Relaxed structures: HfNbC2

In HfNbC2, one Hf atom in 8 was replaced by Ti, Y or Zr. All runs used one cell of 32 atoms, in which the atoms and the lattice relaxed.

Ti substituting for Hf in HfNbC2 (P4/mmm), 1 in 8, relaxed in PBEsol:
{"group": "I4/mmm", "cell": {"a": 9.014, "c": 9.007}, "sites": [["C", "4d", 0, 0.5, 0.25], ["C", "4e", 0, 0, 0.2454], ["C", "8f", 0.25, 0.25, 0.25], ["C", "8i", 0, 0.2456, 0], ["C", "8j", 0, 0.25, 0.5], ["Hf", "2b", 0, 0, 0.5], ["Hf", "4c", 0, 0.5, 0], ["Hf", "8h", 0.2492, 0.2492, 0], ["Nb", "16n", 0, 0.2487, 0.2489], ["Ti", "2a", 0, 0, 0]]}

Y substituting for Hf in HfNbC2 (P4/mmm), 1 in 8, relaxed in PBEsol:
{"group": "I4/mmm", "cell": {"a": 9.096, "c": 9.065}, "sites": [["C", "4d", 0, 0.5, 0.25], ["C", "4e", 0, 0, 0.2559], ["C", "8f", 0.25, 0.25, 0.25], ["C", "8i", 0, 0.2569, 0], ["C", "8j", 0, 0.2496, 0.5], ["Hf", "2b", 0, 0, 0.5], ["Hf", "4c", 0, 0.5, 0], ["Hf", "8h", 0.2495, 0.2495, 0.5], ["Nb", "16n", 0, 0.2508, 0.2503], ["Y", "2a", 0, 0, 0]]}

Zr substituting for Hf in HfNbC2 (P4/mmm), 1 in 8, relaxed in PBEsol:
{"group": "I4/mmm", "cell": {"a": 9.057, "c": 9.047}, "sites": [["C", "4d", 0, 0.5, 0.25], ["C", "4e", 0, 0, 0.2513], ["C", "8f", 0.25, 0.25, 0.25], ["C", "8i", 0, 0.2514, 0], ["C", "8j", 0, 0.25, 0.5], ["Hf", "2b", 0, 0, 0.5], ["Hf", "4c", 0, 0.5, 0], ["Hf", "8h", 0.2498, 0.2498, 0.5], ["Nb", "16n", 0, 0.2501, 0.2499], ["Zr", "2a", 0, 0, 0]]}
